Relaxed structures: K2NaI3

One point defect at a time was put into K2NaI3: Na vacancy; K vacancy. The perfect cell has 30 atoms. Its lattice was held, and the atoms relaxed.

K2NaI3 (Immm), relaxed in r2SCAN (VASP):
{"group": "Immm", "cell": {"a": 4.828, "b": 6.94, "c": 14.647}, "sites": [["I", "2d", 0, 0.5, 0], ["I", "4j", 0, 0.5, 0.3477], ["K", "4i", 0, 0, 0.33], ["Na", "2a", 0, 0, 0]]}

K2NaI3 (Immm), relaxed in PBEsol (GPAW):
{"group": "Immm", "cell": {"a": 4.772, "b": 6.849, "c": 14.464}, "sites": [["I", "2d", 0, 0.5, 0], ["I", "4j", 0, 0.5, 0.3477], ["K", "4i", 0, 0, 0.33], ["Na", "2a", 0, 0, 0]]}

A neutral Na vacancy in K2NaI3 (Immm), 30-atom cell, spin-polarized, relaxed in r2SCAN (VASP):
{"group": "C2/m", "cell": {"a": 16.06, "b": 14.647, "c": 11.891, "beta": 118.69}, "sites": [["I", "2c", 0, 0, 0.5], ["I", "4h", 0, 0.3468, 0.5], ["I", "4i", 0.0967, 0.5, 0.9001], ["I", "4i", 0.2191, 0, 0.334], ["I", "8j", 0.1062, 0.1557, 0.8926], ["I", "8j", 0.1989, 0.3465, 0.298], ["K", "4g", 0, 0.3222, 0], ["K", "8j", 0.0997, 0.17, 0.3997], ["K", "8j", 0.2038, 0.3348, 0.8001], ["Na", "4i", 0.0933, 0.5, 0.3908], ["Na", "4i", 0.1998, 0, 0.7972]]}

A neutral Na vacancy in K2NaI3 (Immm), 30-atom cell, spin-polarized, relaxed in PBEsol (GPAW):
{"group": "C2/m", "cell": {"a": 15.87, "b": 14.464, "c": 11.748, "beta": 118.77}, "sites": [["I", "2c", 0, 0, 0.5], ["I", "4h", 0, 0.3479, 0.5], ["I", "4i", 0.0974, 0.5, 0.9025], ["I", "4i", 0.2206, 0, 0.3375], ["I", "8j", 0.1063, 0.1568, 0.8912], ["I", "8j", 0.1988, 0.3461, 0.2977], ["K", "4g", 0, 0.3212, 0], ["K", "8j", 0.0995, 0.1703, 0.4002], ["K", "8j", 0.2044, 0.3355, 0.8008], ["Na", "4i", 0.0923, 0.5, 0.3869], ["Na", "4i", 0.2002, 0, 0.7981]]}

A neutral K vacancy in K2NaI3 (Immm), 30-atom cell, spin-polarized, relaxed in r2SCAN (VASP):
29
Lattice="7.2415 3.4703 -7.3235 7.2415 3.4703 7.3235 9.6553 -6.9405 0" pbc="T T T"
I 12.091 0.007 -7.298
I 14.497 -3.495 -5.069
I 9.655 3.47 -5.096
K 9.602 -0.028 -4.77
K 14.483 0 -4.813
K 11.988 -3.473 -2.529
K 7.24 3.444 -2.479
K 12.07 3.496 -2.479
I 7.219 -0.027 -2.181
I 12.069 0.011 -2.239
I 16.897 -0.011 -2.239
Na 9.649 -6.905 0
I 9.634 -3.477 0.026
I 14.441 -3.472 -0.025
Na 9.587 -0.065 -0.037
Na 4.834 -0.035 0
Na 14.483 0 0.038
Na 19.379 0.065 -0.037
I 9.655 3.47 0.022
I 14.525 3.472 -0.025
I 11.997 -0.024 2.095
I 16.969 0.024 2.095
I 7.228 0.024 2.255
K 16.854 -3.414 2.521
K 12.112 3.414 2.521
K 12.122 -3.442 2.554
K 9.736 0.003 4.794
I 14.505 -3.443 5.143
I 9.655 3.47 5.096

A neutral K vacancy in K2NaI3 (Immm), 30-atom cell, spin-polarized, relaxed in PBEsol (GPAW):
29
Lattice="7.1582 3.4246 -7.2322 7.1582 3.4246 7.2322 9.5443 -6.8492 0" pbc="T T T"
I 11.94 0.018 -7.2
I 14.329 -3.449 -4.997
I 9.544 3.425 -5.036
K 14.316 0 -4.77
K 9.506 -0.033 -4.724
K 11.842 -3.423 -2.489
K 7.169 3.392 -2.444
K 11.92 3.457 -2.444
I 7.151 -0.031 -2.162
I 11.938 0.015 -2.21
I 16.695 -0.015 -2.21
Na 9.524 -6.785 -0.012
I 9.534 -3.442 0.032
I 14.281 -3.439 -0.026
Na 4.793 -0.065 -0.012
Na 9.484 -0.087 -0.027
Na 14.316 0 0.026
Na 19.149 0.087 -0.027
I 9.544 3.425 0.039
I 14.352 3.439 -0.026
I 11.855 -0.011 2.064
I 16.777 0.011 2.064
I 7.146 0.025 2.235
K 11.969 -3.392 2.508
K 16.653 -3.372 2.497
K 11.98 3.372 2.497
K 9.632 -0.001 4.743
I 9.544 3.425 5.034
I 14.323 -3.393 5.07
